Relaxed structures: AgSbO2

In AgSbO2, every O atom was replaced by S or Se. Each began in the structure of AgSbO2, and the atoms and the lattice relaxed within its symmetry.

AgSbO2 (Pma2), unstable to distortion according to a learned potential, relaxed in rev-vdW-DF2 (VASP):
{"group": "Pma2", "cell": {"a": 4.338, "b": 5.646, "c": 5.14}, "sites": [["Ag", "2c", 0.25, 0.2335, 0.2936], ["O", "2c", 0.25, 0.3711, 0.766], ["O", "2c", 0.25, 0.7582, 0.1604], ["Sb", "2c", 0.25, 0.7347, 0.7799]]}

AgSbSe2 (P4mm), relaxed in rev-vdW-DF2 (VASP):
{"group": "P4mm", "cell": {"a": 4.042, "c": 5.984}, "sites": [["Ag", "1b", 0.5, 0.5, 0.7238], ["Sb", "1a", 0, 0, 0.2184], ["Se", "1a", 0, 0, 0.788], ["Se", "1b", 0.5, 0.5, 0.2698]]}
